Relaxed structures: TiPtSe4

In TiPtSe4, every Ti atom was replaced by Zr, Mo or Hf. Each began in the structure of TiPtSe4, and the atoms and the lattice relaxed within its symmetry.

TiPtSe4 (C2/m), unstable to distortion according to a learned potential, relaxed in r2SCAN+rVV10 (VASP):
{"group": "C2/m", "cell": {"a": 13.323, "b": 3.629, "c": 6.128, "beta": 115.31}, "sites": [["Pt", "2a", 0, 0, 0], ["Se", "4i", 0.1218, 0.5, 0.9566], ["Se", "4i", 0.1246, 0, 0.4504], ["Ti", "2d", 0, 0.5, 0.5]]}

TiPtSe4 (C2/m), unstable to distortion according to a learned potential, relaxed in rev-vdW-DF2 (VASP):
{"group": "C2/m", "cell": {"a": 13.064, "b": 3.638, "c": 6.105, "beta": 115.87}, "sites": [["Pt", "2a", 0, 0, 0], ["Se", "4i", 0.1271, 0.5, 0.9608], ["Se", "4i", 0.1293, 0, 0.4582], ["Ti", "2d", 0, 0.5, 0.5]]}

ZrPtSe4 (C2/m), unstable to distortion according to a learned potential, relaxed in r2SCAN+rVV10 (VASP):
{"group": "C2/m", "cell": {"a": 13.505, "b": 3.746, "c": 6.191, "beta": 113.23}, "sites": [["Pt", "2a", 0, 0, 0], ["Se", "4i", 0.1211, 0.5, 0.9659], ["Se", "4i", 0.1277, 0, 0.4358], ["Zr", "2d", 0, 0.5, 0.5]]}

ZrPtSe4 (C2/m), unstable to distortion according to a learned potential, relaxed in rev-vdW-DF2 (VASP):
{"group": "C2/m", "cell": {"a": 13.396, "b": 3.746, "c": 6.112, "beta": 113.17}, "sites": [["Pt", "2a", 0, 0, 0], ["Se", "4i", 0.1252, 0.5, 0.9702], ["Se", "4i", 0.1314, 0, 0.4433], ["Zr", "2d", 0, 0.5, 0.5]]}

HfPtSe4 (C2/m), unstable to distortion according to a learned potential, relaxed in r2SCAN+rVV10 (VASP):
{"group": "C2/m", "cell": {"a": 13.52, "b": 3.725, "c": 6.21, "beta": 113.75}, "sites": [["Hf", "2d", 0, 0.5, 0.5], ["Pt", "2a", 0, 0, 0], ["Se", "4i", 0.1201, 0.5, 0.9623], ["Se", "4i", 0.1259, 0, 0.4374]]}

HfPtSe4 (C2/m), held on the lattice of TiPtSe4, relaxed in r2SCAN+rVV10 (VASP):
{"group": "C2/m", "cell": {"a": 13.331, "b": 3.629, "c": 6.13, "beta": 115.41}, "sites": [["Hf", "2d", 0, 0.5, 0.5], ["Pt", "2a", 0, 0, 0], ["Se", "4i", 0.1264, 0.5, 0.9727], ["Se", "4i", 0.1313, 0, 0.4493]]}

HfPtSe4 (C2/m), held on the lattice of TiPtSe4, relaxed in rev-vdW-DF2 (VASP):
{"group": "C2/m", "cell": {"a": 13.062, "b": 3.637, "c": 6.106, "beta": 115.9}, "sites": [["Hf", "2d", 0, 0.5, 0.5], ["Pt", "2a", 0, 0, 0], ["Se", "4i", 0.1322, 0.5, 0.9779], ["Se", "4i", 0.1361, 0, 0.4565]]}
